Computed properties of TiAlNb2O8 (C222)

TiAlNb2O8 was modelled from TiNbO4 (Imm2; itself made from TiVO4 by substitution) by replacing 50% of the Ti by Al in an ordered pattern.

Method
r2SCAN: meta-GGA DFT (our DFT code), gave the structure
HSE06: hybrid DFT (our DFT code), relaxed for itself
PBEsol: plane-wave DFT (our DFT code), relaxed for itself
MACE-MPA-0: machine-learned potential, relaxed for itself

Computing times, on virtual CPUs of a shared AMD EPYC server
Method | k-points | One run
r2SCAN (our DFT code) | 6×7×7 | 66 s on 1 CPU
PBEsol (our DFT code) | 6×7×7 | 38 s on 1 CPU
r2SCAN (our DFT code, second run) | 6×7×7 | 39 s on 1 CPU
TM (VASP) | 6×7×7 | not given
HSE06 (our DFT code) | 6×7×7 | 49 s on 6 CPUs
MACE-MPA-0 | n/a | under 1 s on 1 CPU
PBEsol+DMFT (w2dynamics) | 6×8×8 | not given
One run is the wall time to compute the 12-atom cell from scratch, at fixed geometry with those k-points, plus any analysis of its bands, orbitals and charges, which differs between methods. DMFT's k-points and times are for primitive cells, which can have fewer atoms, and one run covers its bands and all the iterations of its loop.

HSE06 tends to make a metal's bands too wide and its moments too large, so a GGA is often nearer to measurement. The density of states is a broadened average over interpolated bands, and can be 20% or more from the value at the Fermi level itself. A review of the runs doubts the band gap and density of states from HSE06 (our DFT code), as the run may have ended in a false, metastable or unconverged electronic or spin state.

Structure
The crystal is orthorhombic (C222). Its primitive cell in extended XYZ format, in Å:
12
Lattice="0 -3.8421 3.8421 0 -3.843 -3.843 4.8108 1.9215 1.9215" pbc="T T T"
O 0.494 -1.921 0
O 0.43 -5.764 -0.001
O 2.026 -3.825 -0.008
O 2.026 -0.017 0.007
O 4.317 -1.921 0
O 4.381 -1.921 3.842
O 2.785 -1.929 -1.904
O 2.785 -1.914 1.904
Al 2.405 -1.921 0
Ti 2.405 -1.921 3.842
Nb 0 -0.016 0.016
Nb 0 -3.826 -0.017

Properties
Property | r2SCAN | HSE06 | PBEsol | MACE-MPA-0
Formation energy (eV/atom) | −3.020 | −2.874 | −2.840 | −2.888
Volume per atom (Å³) | 11.84 | 11.74 | 11.77 | 12.32
Bulk modulus (GPa) | n/a | 199 | 183 | 158
Density of states within 0.4 eV of E_F (states/eV per atom) | 0.51 | 0.24 | 0.52 | n/a
Shear modulus (GPa) | n/a | 60 | 50 | 50
Debye temperature from elasticity (K) | n/a | 534 | 490 | 491

It has no band gap in r2SCAN, and the states at the Fermi level are mainly Ti d and Nb d. It has none in HSE06 either. Dynamical mean-field theory (PBEsol+DMFT in w2dynamics; U = 3.1 eV and J = 0.48 eV on Nb d; a static U of 8 eV on O p) describes the paramagnet at 600 K. Such results depend on U and J, and some true Mott insulators stay metals. The paramagnet is a Fermi liquid. It has a mass enhancement of 1.1 and no large unscreened d moment.

Stability
At 0 K, r2SCAN finds no imaginary vibration at the zone centre. Its r2SCAN energy of mixing from TiNbO4 and AlNbO4 in the I-4m2 structure is −8 meV/atom.